Relaxed structures: SiO2

In SiO2, one Si atom in 8 was replaced by Ga, Ge or Sb. All runs used one cell of 24 atoms, in which the atoms and the lattice relaxed.

Ga substituting for Si in SiO2 (P41212), 1 in 8, spin-polarized, relaxed in PBE (VASP):
{"group": "C2", "cell": {"a": 16.06, "b": 7.333, "c": 7.328, "beta": 116.89}, "sites": [["Ga", "2b", 0, 0.4637, 0.5], ["O", "4c", 0.0317, 0.828, 0.8613], ["O", "4c", 0.0359, 0.315, 0.3474], ["O", "4c", 0.0896, 0.08, 0.1485], ["O", "4c", 0.0998, 0.601, 0.675], ["O", "4c", 0.1679, 0.9338, 0.7772], ["O", "4c", 0.1721, 0.3998, 0.2477], ["O", "4c", 0.2024, 0.6882, 0.067], ["O", "4c", 0.2047, 0.1534, 0.5351], ["Si", "2a", 0, 0.9573, 0], ["Si", "4c", 0.1247, 0.7598, 0.844], ["Si", "4c", 0.1247, 0.2392, 0.3231], ["Si", "4c", 0.2497, 0.0414, 0.7488]]}

Ge substituting for Si in SiO2 (P41212), 1 in 8, relaxed in PBE (VASP):
{"group": "C2", "cell": {"a": 15.909, "b": 7.196, "c": 7.2, "beta": 116.76}, "sites": [["Ge", "2a", 0, 0.955, 0], ["O", "4c", 0.0327, 0.3184, 0.3602], ["O", "4c", 0.0338, 0.8118, 0.8491], ["O", "4c", 0.0898, 0.577, 0.6512], ["O", "4c", 0.0975, 0.0876, 0.1641], ["O", "4c", 0.1621, 0.4303, 0.2469], ["O", "4c", 0.1651, 0.9134, 0.7338], ["O", "4c", 0.21, 0.1891, 0.5536], ["O", "4c", 0.2111, 0.6714, 0.038], ["Si", "2b", 0, 0.4508, 0.5], ["Si", "4c", 0.1252, 0.256, 0.3336], ["Si", "4c", 0.1255, 0.7443, 0.822], ["Si", "4c", 0.2497, 0.548, 0.2493]]}

Sb substituting for Si in SiO2 (P41212), 1 in 8, spin-polarized, relaxed in PBE (VASP):
{"group": "C2", "cell": {"a": 16.373, "b": 7.064, "c": 7.413, "beta": 114.6}, "sites": [["O", "4c", 0.0399, 0.3205, 0.3763], ["O", "4c", 0.0428, 0.8237, 0.8701], ["O", "4c", 0.0827, 0.5819, 0.6523], ["O", "4c", 0.1191, 0.0645, 0.2384], ["O", "4c", 0.1706, 0.4299, 0.28], ["O", "4c", 0.1716, 0.9045, 0.7485], ["O", "4c", 0.2022, 0.64, 0.0208], ["O", "4c", 0.2108, 0.2113, 0.5972], ["Sb", "2a", 0, 0.0118, 0], ["Si", "2b", 0, 0.4553, 0.5], ["Si", "4c", 0.1254, 0.7395, 0.8269], ["Si", "4c", 0.136, 0.2567, 0.3746], ["Si", "4c", 0.2473, 0.5439, 0.2388]]}
